Relaxed structures: Hf3Ge

In Hf3Ge, one Ge atom in 8 was replaced by Al, Si or Ga. All runs used one cell of 32 atoms, in which the atoms and the lattice relaxed.

Hf3Ge (P1), relaxed in r2SCAN:
32
Lattice="-5.4709 5.4708 2.7164 5.471 5.4706 2.7168 -0.0004 0.0005 -10.8674" pbc="T T T"
Hf -0.316 1.541 -9.619
Hf -1.178 4.548 -8.309
Hf 1.988 3.121 -8.137
Ge -0.43 2.247 -6.942
Ge 3.225 5.041 -6.643
Ge -3.225 5.901 -6.643
Hf -2.35 3.483 -5.448
Hf 2.35 7.46 -5.448
Hf 0.923 4.294 -5.275
Hf -0.923 6.648 -5.276
Hf -0.316 1.54 -4.185
Hf 0.316 9.401 -4.185
Hf 3.93 5.155 -3.965
Hf -3.931 5.787 -3.966
Hf -1.177 4.548 -2.875
Hf 1.177 6.394 -2.875
Hf 1.988 3.121 -2.703
Hf -1.989 7.821 -2.703
Ge -0.43 2.247 -1.508
Ge 0.43 8.695 -1.508
Ge 3.225 5.041 -1.209
Ge -3.224 5.901 -1.21
Hf -2.35 3.482 -0.014
Hf 2.35 7.46 -0.015
Hf 0.923 4.294 0.158
Hf -0.923 6.647 0.158
Hf 0.316 9.401 1.249
Hf 3.93 5.155 1.468
Hf -3.931 5.787 1.467
Hf 1.177 6.394 2.559
Hf -1.989 7.821 2.731
Ge 0.43 8.695 3.926

Hf3Ge (P1), relaxed in PBEsol:
32
Lattice="-5.4266 5.4267 2.6875 5.4269 5.4268 2.6881 -0.0005 -0.0005 -10.7502" pbc="T T T"
Hf -0.306 1.521 -9.52
Hf -1.172 4.529 -8.209
Hf 1.979 3.086 -8.059
Ge -0.422 2.238 -6.87
Ge 3.189 5.005 -6.568
Ge -3.189 5.848 -6.568
Hf -2.341 3.448 -5.378
Hf 2.34 7.405 -5.378
Hf 0.898 4.254 -5.228
Hf -0.898 6.597 -5.229
Hf -0.306 1.522 -4.144
Hf 0.306 9.331 -4.145
Hf 3.904 5.121 -3.917
Hf -3.905 5.732 -3.918
Hf -1.172 4.529 -2.834
Hf 1.17 6.325 -2.834
Hf 1.979 3.086 -2.684
Hf -1.979 7.767 -2.684
Ge -0.422 2.239 -1.495
Ge 0.421 8.615 -1.495
Ge 3.189 5.005 -1.192
Ge -3.188 5.848 -1.193
Hf -2.341 3.448 -0.003
Hf 2.341 7.406 -0.003
Hf 0.899 4.255 0.147
Hf -0.897 6.597 0.146
Hf 0.306 9.331 1.231
Hf 3.904 5.122 1.458
Hf -3.905 5.733 1.457
Hf 1.171 6.325 2.541
Hf -1.979 7.768 2.691
Ge 0.422 8.615 3.88

Al substituting for Ge in Hf3Ge (P1), 1 in 8, relaxed in r2SCAN:
32
Lattice="-5.4736 5.4597 2.724 5.4895 5.4782 2.7188 0.0052 0.0052 -10.8961" pbc="T T T"
Hf -0.32 1.542 -9.636
Hf -1.149 4.54 -8.356
Hf 2.002 3.124 -8.161
Ge -0.425 2.252 -6.955
Ge 3.228 5.061 -6.66
Al -3.202 5.877 -6.666
Hf 2.376 7.493 -5.458
Hf -2.368 3.45 -5.439
Hf 0.932 4.298 -5.292
Hf -0.898 6.674 -5.279
Hf -0.31 1.545 -4.201
Hf 0.312 9.396 -4.193
Hf 3.938 5.17 -3.98
Hf -3.927 5.777 -3.965
Hf -1.173 4.548 -2.886
Hf 1.184 6.39 -2.878
Hf 1.994 3.13 -2.717
Hf -1.985 7.825 -2.703
Ge -0.425 2.243 -1.519
Ge 0.429 8.691 -1.508
Ge 3.245 5.045 -1.218
Ge -3.221 5.895 -1.212
Hf -2.346 3.472 -0.026
Hf 2.371 7.465 -0.019
Hf -0.911 6.639 0.143
Hf 0.945 4.281 0.152
Hf 0.336 9.396 1.244
Hf 3.938 5.165 1.472
Hf -3.921 5.784 1.463
Hf 1.192 6.401 2.547
Hf -1.958 7.817 2.724
Ge 0.455 8.704 3.928

Al substituting for Ge in Hf3Ge (P1), 1 in 8, relaxed in PBEsol:
32
Lattice="-5.428 5.4146 2.6958 5.4461 5.4359 2.6894 0.0064 0.0032 -10.7768" pbc="T T T"
Hf -0.312 1.524 -9.538
Hf -1.136 4.512 -8.262
Hf 1.988 3.093 -8.083
Ge -0.414 2.239 -6.881
Ge 3.192 5.025 -6.585
Al -3.164 5.818 -6.586
Hf -2.355 3.408 -5.363
Hf 2.37 7.441 -5.384
Hf 0.907 4.26 -5.243
Hf -0.867 6.628 -5.228
Hf -0.298 1.525 -4.159
Hf 0.304 9.325 -4.15
Hf 3.912 5.138 -3.932
Hf -3.899 5.716 -3.909
Hf -1.164 4.531 -2.843
Hf 1.18 6.323 -2.833
Hf 1.987 3.094 -2.698
Hf -1.976 7.773 -2.685
Ge -0.416 2.235 -1.506
Ge 0.421 8.612 -1.493
Ge 3.211 5.011 -1.201
Ge -3.182 5.84 -1.193
Hf -2.338 3.436 -0.014
Hf 2.363 7.413 -0.006
Hf 0.924 4.245 0.138
Hf -0.884 6.59 0.132
Hf 0.326 9.327 1.23
Hf 3.913 5.132 1.459
Hf -3.893 5.728 1.45
Hf 1.186 6.332 2.533
Hf -1.943 7.759 2.685
Ge 0.448 8.626 3.884

Si substituting for Ge in Hf3Ge (P1), 1 in 8, relaxed in r2SCAN:
32
Lattice="-5.4698 5.4647 2.7149 5.4651 5.4612 2.7126 0.0023 0.0013 -10.8576" pbc="T T T"
Hf -0.292 1.525 -9.606
Hf -1.199 4.566 -8.281
Hf 1.998 3.095 -8.138
Ge -0.432 2.254 -6.937
Ge 3.222 5.032 -6.64
Si -3.223 5.9 -6.633
Hf -2.353 3.499 -5.449
Hf 2.351 7.455 -5.445
Hf 0.925 4.291 -5.271
Hf -0.941 6.633 -5.285
Hf -0.318 1.543 -4.187
Hf 0.328 9.406 -4.178
Hf 3.924 5.147 -3.963
Hf -3.932 5.788 -3.988
Hf -1.178 4.543 -2.865
Hf 1.177 6.382 -2.875
Hf 1.986 3.114 -2.704
Hf -1.988 7.81 -2.701
Ge -0.427 2.24 -1.508
Ge 0.427 8.682 -1.508
Ge 3.225 5.028 -1.208
Ge -3.23 5.891 -1.207
Hf -2.345 3.473 -0.012
Hf 2.347 7.446 -0.017
Hf 0.922 4.285 0.159
Hf -0.923 6.634 0.151
Hf 0.314 9.382 1.241
Hf 3.922 5.147 1.47
Hf -3.927 5.776 1.492
Hf 1.173 6.386 2.554
Hf -1.996 7.797 2.737
Ge 0.424 8.684 3.92

Si substituting for Ge in Hf3Ge (P1), 1 in 8, relaxed in PBEsol:
32
Lattice="-5.4255 5.4211 2.6865 5.421 5.4176 2.6847 0.0018 -0.001 -10.7403" pbc="T T T"
Hf -0.282 1.506 -9.507
Hf -1.193 4.544 -8.181
Hf 1.988 3.06 -8.059
Ge -0.423 2.243 -6.865
Ge 3.186 4.996 -6.563
Si -3.188 5.845 -6.558
Hf -2.342 3.463 -5.38
Hf 2.342 7.4 -5.374
Hf 0.9 4.25 -5.223
Hf -0.915 6.581 -5.237
Hf -0.308 1.523 -4.145
Hf 0.318 9.334 -4.137
Hf 3.898 5.114 -3.913
Hf -3.904 5.732 -3.936
Hf -1.173 4.523 -2.825
Hf 1.17 6.314 -2.833
Hf 1.977 3.079 -2.685
Hf -1.978 7.757 -2.681
Ge -0.419 2.232 -1.494
Ge 0.418 8.603 -1.493
Ge 3.187 4.993 -1.191
Ge -3.193 5.838 -1.19
Hf -2.337 3.438 0
Hf 2.338 7.393 -0.004
Hf 0.897 4.247 0.15
Hf -0.898 6.584 0.141
Hf 0.303 9.313 1.225
Hf 3.896 5.114 1.459
Hf -3.901 5.722 1.48
Hf 1.166 6.317 2.539
Hf -1.986 7.744 2.698
Ge 0.414 8.603 3.876

Ga substituting for Ge in Hf3Ge (P1), 1 in 8, relaxed in r2SCAN:
32
Lattice="-5.472 5.468 2.721 5.4781 5.4746 2.7201 0.0009 -0.002 -10.8782" pbc="T T T"
Hf -0.319 1.539 -9.624
Hf -1.166 4.539 -8.33
Hf 1.988 3.125 -8.145
Ge -0.43 2.244 -6.946
Ga -3.228 5.892 -6.653
Ge 3.227 5.046 -6.647
Hf -2.357 3.475 -5.448
Hf 2.36 7.468 -5.448
Hf 0.927 4.295 -5.277
Hf -0.926 6.651 -5.27
Hf -0.315 1.542 -4.193
Hf 0.317 9.395 -4.183
Hf 3.931 5.158 -3.969
Hf -3.922 5.786 -3.97
Hf -1.177 4.546 -2.879
Hf 1.177 6.392 -2.871
Hf 1.989 3.122 -2.703
Hf -1.988 7.827 -2.697
Ge -0.428 2.242 -1.512
Ge 0.43 8.695 -1.503
Ge 3.235 5.04 -1.21
Ge -3.226 5.9 -1.207
Hf -2.349 3.479 -0.019
Hf 2.361 7.463 -0.013
Hf 0.932 4.29 0.157
Hf -0.918 6.643 0.153
Hf 0.324 9.398 1.251
Hf 3.934 5.158 1.471
Hf -3.922 5.786 1.473
Hf 1.183 6.399 2.554
Hf -1.975 7.814 2.737
Ge 0.442 8.702 3.932

Ga substituting for Ge in Hf3Ge (P1), 1 in 8, relaxed in PBEsol:
32
Lattice="-5.4276 5.4235 2.6917 5.4344 5.4311 2.69 0.0017 -0.0035 -10.7563" pbc="T T T"
Hf -0.31 1.519 -9.523
Hf -1.158 4.518 -8.225
Hf 1.977 3.09 -8.066
Ge -0.42 2.234 -6.872
Ge 3.191 5.009 -6.571
Ga -3.193 5.838 -6.573
Hf -2.346 3.437 -5.373
Hf 2.352 7.413 -5.374
Hf 0.902 4.255 -5.229
Hf -0.898 6.603 -5.223
Hf -0.304 1.523 -4.15
Hf 0.307 9.324 -4.141
Hf 3.906 5.125 -3.92
Hf -3.896 5.728 -3.915
Hf -1.17 4.529 -2.835
Hf 1.173 6.323 -2.826
Hf 1.982 3.086 -2.684
Hf -1.979 7.774 -2.679
Ge -0.418 2.234 -1.499
Ge 0.421 8.615 -1.489
Ge 3.2 5.005 -1.193
Ge -3.188 5.846 -1.189
Hf -2.34 3.443 -0.006
Hf 2.352 7.41 0
Hf 0.908 4.253 0.144
Hf -0.892 6.594 0.141
Hf 0.314 9.328 1.235
Hf 3.909 5.124 1.459
Hf -3.895 5.731 1.46
Hf 1.177 6.329 2.539
Hf -1.962 7.758 2.696
Ge 0.434 8.622 3.886
